Relaxed structures: GeSi2N4

Biaxial strain was applied to GeSi2N4 in the (010) plane. Positive strain is tensile. Indices refer to the conventional cell of the ordered crystal (P21/m). On the hexagonal axes of the simpler crystal in which Si and Ge aren't told apart, (010) is of the type {0001}. The atoms and the rest of the lattice relaxed, so that the only stress is the imposed one.

GeSi2N4 (P21/m), -1% biaxial strain in the (010) plane, relaxed in PBEsol (VASP):
{"group": "P2_1/m", "cell": {"a": 7.67, "b": 2.978, "c": 7.695, "beta": 119.64}, "sites": [["Ge", "2e", 0.2335, 0.75, 0.83], ["N", "2e", 0.04, 0.25, 0.3367], ["N", "2e", 0.304, 0.25, 0.9839], ["N", "2e", 0.3325, 0.75, 0.3034], ["N", "2e", 0.3366, 0.75, 0.6616], ["Si", "2e", 0.1767, 0.75, 0.4072], ["Si", "2e", 0.4073, 0.25, 0.2403]]}

GeSi2N4 (P21/m), -0.5% biaxial strain in the (010) plane, relaxed in PBEsol (VASP):
{"group": "P2_1/m", "cell": {"a": 7.709, "b": 2.971, "c": 7.734, "beta": 119.64}, "sites": [["Ge", "2e", 0.2329, 0.75, 0.8291], ["N", "2e", 0.0401, 0.25, 0.3368], ["N", "2e", 0.3043, 0.25, 0.9837], ["N", "2e", 0.3325, 0.75, 0.3034], ["N", "2e", 0.3367, 0.75, 0.6615], ["Si", "2e", 0.1776, 0.75, 0.4074], ["Si", "2e", 0.4075, 0.25, 0.2396]]}

GeSi2N4 (P21/m), +0.5% biaxial strain in the (010) plane, relaxed in PBEsol (VASP):
{"group": "P2_1/m", "cell": {"a": 7.786, "b": 2.958, "c": 7.812, "beta": 119.64}, "sites": [["Ge", "2e", 0.2319, 0.75, 0.8274], ["N", "2e", 0.0405, 0.25, 0.337], ["N", "2e", 0.3046, 0.25, 0.9834], ["N", "2e", 0.3327, 0.75, 0.3033], ["N", "2e", 0.337, 0.75, 0.6614], ["Si", "2e", 0.1792, 0.75, 0.4079], ["Si", "2e", 0.4079, 0.25, 0.2383]]}

GeSi2N4 (P21/m), +1% biaxial strain in the (010) plane, relaxed in PBEsol (VASP):
{"group": "P2_1/m", "cell": {"a": 7.825, "b": 2.952, "c": 7.851, "beta": 119.64}, "sites": [["Ge", "2e", 0.2314, 0.75, 0.8267], ["N", "2e", 0.0407, 0.25, 0.3371], ["N", "2e", 0.3048, 0.25, 0.9832], ["N", "2e", 0.3328, 0.75, 0.3033], ["N", "2e", 0.3371, 0.75, 0.6614], ["Si", "2e", 0.18, 0.75, 0.4081], ["Si", "2e", 0.408, 0.25, 0.2378]]}

GeSi2N4 (P21/m), +1% biaxial strain in the (010) plane, other dimensions held, relaxed in PBEsol (VASP):
{"group": "P2_1/m", "cell": {"a": 7.825, "b": 2.963, "c": 7.851, "beta": 119.64}, "sites": [["Ge", "2e", 0.2312, 0.75, 0.8266], ["N", "2e", 0.0411, 0.25, 0.3372], ["N", "2e", 0.3044, 0.25, 0.9828], ["N", "2e", 0.3329, 0.75, 0.3029], ["N", "2e", 0.3371, 0.75, 0.6614], ["Si", "2e", 0.1801, 0.75, 0.408], ["Si", "2e", 0.4079, 0.25, 0.2376]]}
